Relaxed structures: KTaO3

One point defect at a time was put into KTaO3: K vacancy; O vacancy; Ta vacancy. The perfect cell has 40 atoms. Its lattice was held, and the atoms relaxed.

A neutral K vacancy in KTaO3 (Pm-3m), 40-atom cell, relaxed in r2SCAN:
{"group": "Pm-3m", "cell": {"a": 7.98}, "sites": [["K", "1b", 0.5, 0.5, 0.5], ["K", "3c", 0, 0.5, 0.5], ["K", "3d", 0, 0, 0.5], ["O", "12i", 0, 0.2525, 0.2525], ["O", "12j", 0.2501, 0.2501, 0.5], ["Ta", "8g", 0.2482, 0.2482, 0.2482]]}

A neutral K vacancy in KTaO3 (Pm-3m), 40-atom cell, relaxed in PBEsol:
{"group": "Pm-3m", "cell": {"a": 7.971}, "sites": [["K", "1b", 0.5, 0.5, 0.5], ["K", "3c", 0, 0.5, 0.5], ["K", "3d", 0, 0, 0.5], ["O", "12i", 0, 0.2525, 0.2525], ["O", "12j", 0.2502, 0.2502, 0.5], ["Ta", "8g", 0.2483, 0.2483, 0.2483]]}

A neutral O vacancy in KTaO3 (Pm-3m), 40-atom cell, spin-polarized, relaxed in r2SCAN:
{"group": "P4/mmm", "cell": {"a": 7.98, "c": 7.98}, "sites": [["K", "4j", 0.2466, 0.2466, 0], ["K", "4k", 0.2463, 0.2463, 0.5], ["O", "1a", 0, 0, 0], ["O", "1b", 0, 0, 0.5], ["O", "1c", 0.5, 0.5, 0], ["O", "2e", 0, 0.5, 0.5], ["O", "2f", 0, 0.5, 0], ["O", "8s", 0, 0.2506, 0.2497], ["O", "8t", 0.2535, 0.5, 0.2567], ["Ta", "2g", 0, 0, 0.2499], ["Ta", "2h", 0.5, 0.5, 0.2418], ["Ta", "4i", 0, 0.5, 0.2514]]}

A neutral O vacancy in KTaO3 (Pm-3m), 40-atom cell, spin-polarized, relaxed in PBEsol (doubtful):
{"group": "P4/mmm", "cell": {"a": 7.971, "c": 7.971}, "sites": [["K", "4j", 0.2453, 0.2453, 0], ["K", "4k", 0.2446, 0.2446, 0.5], ["O", "1a", 0, 0, 0], ["O", "1b", 0, 0, 0.5], ["O", "1c", 0.5, 0.5, 0], ["O", "2e", 0, 0.5, 0.5], ["O", "2f", 0, 0.5, 0], ["O", "8s", 0, 0.2508, 0.2497], ["O", "8t", 0.2541, 0.5, 0.2582], ["Ta", "2g", 0, 0, 0.2499], ["Ta", "2h", 0.5, 0.5, 0.24], ["Ta", "4i", 0, 0.5, 0.2516]]}

A neutral Ta vacancy in KTaO3 (Pm-3m), 40-atom cell, spin-polarized, relaxed in r2SCAN:
{"group": "Pm-3m", "cell": {"a": 7.98}, "sites": [["K", "8g", 0.2417, 0.2417, 0.2417], ["O", "6e", 0, 0, 0.2638], ["O", "6f", 0.2499, 0.5, 0.5], ["O", "12h", 0, 0.2519, 0.5], ["Ta", "1b", 0.5, 0.5, 0.5], ["Ta", "3c", 0, 0.5, 0.5], ["Ta", "3d", 0, 0, 0.5]]}

A neutral Ta vacancy in KTaO3 (Pm-3m), 40-atom cell, spin-polarized, relaxed in PBEsol:
{"group": "Pm-3m", "cell": {"a": 7.971}, "sites": [["K", "8g", 0.2408, 0.2408, 0.2408], ["O", "6e", 0, 0, 0.2623], ["O", "6f", 0.2499, 0.5, 0.5], ["O", "12h", 0, 0.2517, 0.5], ["Ta", "1b", 0.5, 0.5, 0.5], ["Ta", "3c", 0, 0.5, 0.5], ["Ta", "3d", 0, 0, 0.5]]}
